Relaxed structures: Pd6Sn2Si

Films of Pd6Sn2Si with (10-10) faces were cut to different thicknesses. Each has the bulk's composition, and bare surfaces. Indices refer to the conventional cell of the ordered crystal (P-62m). The in-plane lattice was held at the bulk's, and all atoms relaxed.

Pd6Sn2Si (P-62m), relaxed in PBEsol:
{"group": "P-62m", "cell": {"a": 6.924, "c": 3.417}, "sites": [["Pd", "3f", 0, 0.753, 0], ["Pd", "3g", 0, 0.3796, 0.5], ["Si", "1b", 0, 0, 0.5], ["Sn", "2c", "1/3", "2/3", 0]]}

The (10-10) surface of Pd6Sn2Si (P-62m), 6.0 Å film, relaxed in r2SCAN:
9
Lattice="6.9415 0 0 0 3.4693 0 0 0 17.553" pbc="T T F"
Sn 0.025 0 6.732
Pd 2.094 1.735 6.671
Pd 4.324 0 7.295
Pd 1.797 0 8.776
Si 3.52 1.735 8.776
Pd 6.093 1.735 8.776
Pd 4.324 0 10.258
Sn 0.025 0 10.821
Pd 2.094 1.735 10.882

The (10-10) surface of Pd6Sn2Si (P-62m), 6.0 Å film, relaxed in PBEsol:
9
Lattice="6.9237 0 0 0 3.4168 0 0 0 17.553" pbc="T T F"
Sn 0.022 0 6.726
Pd 2.102 1.708 6.671
Pd 4.315 0 7.289
Pd 1.769 0 8.776
Si 3.506 1.708 8.776
Pd 6.08 1.708 8.776
Pd 4.315 0 10.264
Sn 0.022 0 10.827
Pd 2.102 1.708 10.882

The (10-10) surface of Pd6Sn2Si (P-62m), 12.0 Å film, relaxed in r2SCAN:
18
Lattice="6.9415 0 0 0 3.4693 0 0 0 23.5495" pbc="T T F"
Sn 0.014 0 6.704
Pd 2.072 1.735 6.686
Pd 4.308 0 7.302
Si 3.493 1.735 8.749
Pd 6.102 1.735 8.737
Pd 1.78 0 8.822
Pd 4.335 0 10.253
Sn 0.007 0 10.756
Pd 2.185 1.735 11.082
Pd 5.656 1.735 12.468
Sn 3.477 0 12.794
Pd 0.865 0 13.296
Pd 5.251 0 14.727
Si 0.022 1.735 14.801
Pd 2.631 1.735 14.812
Pd 0.837 0 16.247
Sn 3.484 0 16.845
Pd 5.542 1.735 16.863

The (10-10) surface of Pd6Sn2Si (P-62m), 12.0 Å film, relaxed in PBEsol:
18
Lattice="6.9237 0 0 0 3.4168 0 0 0 23.5495" pbc="T T F"
Sn 0.016 0 6.705
Pd 2.086 1.708 6.69
Pd 4.303 0 7.303
Pd 6.089 1.708 8.742
Pd 1.758 0 8.826
Si 3.483 1.708 8.76
Pd 4.326 0 10.267
Sn 0.001 0 10.76
Pd 2.17 1.708 11.076
Pd 5.632 1.708 12.473
Sn 3.463 0 12.79
Pd 0.864 0 13.282
Pd 5.22 0 14.724
Si 0.021 1.708 14.789
Pd 2.627 1.708 14.808
Pd 0.841 0 16.246
Sn 3.478 0 16.844
Pd 5.548 1.708 16.859

The (10-10) surface of Pd6Sn2Si (P-62m), 18.0 Å film, relaxed in r2SCAN:
27
Lattice="6.9415 0 0 0 3.4693 0 0 0 29.546" pbc="T T F"
Sn 0.007 0 6.697
Pd 2.065 1.735 6.679
Pd 4.302 0 7.293
Si 3.484 1.735 8.737
Pd 6.098 1.735 8.727
Pd 1.771 0 8.816
Pd 4.33 0 10.236
Sn 6.939 0 10.755
Pd 2.175 1.735 11.068
Pd 5.638 1.735 12.488
Sn 3.487 0 12.773
Pd 0.865 0 13.29
Pd 5.255 0 14.773
Si 0.017 1.735 14.773
Pd 2.647 1.735 14.773
Pd 0.865 0 16.256
Sn 3.487 0 16.773
Pd 5.638 1.735 17.058
Pd 2.175 1.735 18.478
Sn 6.939 0 18.791
Pd 4.33 0 19.31
Pd 1.771 0 20.73
Si 3.484 1.735 20.809
Pd 6.098 1.735 20.819
Pd 4.302 0 22.253
Sn 0.007 0 22.849
Pd 2.065 1.735 22.867

The (10-10) surface of Pd6Sn2Si (P-62m), 18.0 Å film, relaxed in PBEsol:
27
Lattice="6.9237 0 0 0 3.4168 0 0 0 29.546" pbc="T T F"
Sn 0.012 0 6.709
Pd 2.081 1.708 6.691
Pd 4.3 0 7.3
Pd 6.085 1.708 8.741
Pd 1.754 0 8.828
Si 3.478 1.708 8.755
Pd 4.323 0 10.258
Sn 6.918 0 10.763
Pd 2.163 1.708 11.074
Pd 5.618 1.708 12.495
Sn 3.472 0 12.778
Pd 0.864 0 13.283
Pd 5.225 0 14.773
Si 0.013 1.708 14.773
Pd 2.635 1.708 14.773
Pd 0.864 0 16.263
Sn 3.472 0 16.768
Pd 5.618 1.708 17.051
Pd 2.163 1.708 18.472
Sn 6.918 0 18.783
Pd 4.323 0 19.288
Pd 1.754 0 20.718
Si 3.478 1.708 20.791
Pd 6.085 1.708 20.805
Pd 4.3 0 22.246
Sn 0.012 0 22.837
Pd 2.081 1.708 22.855
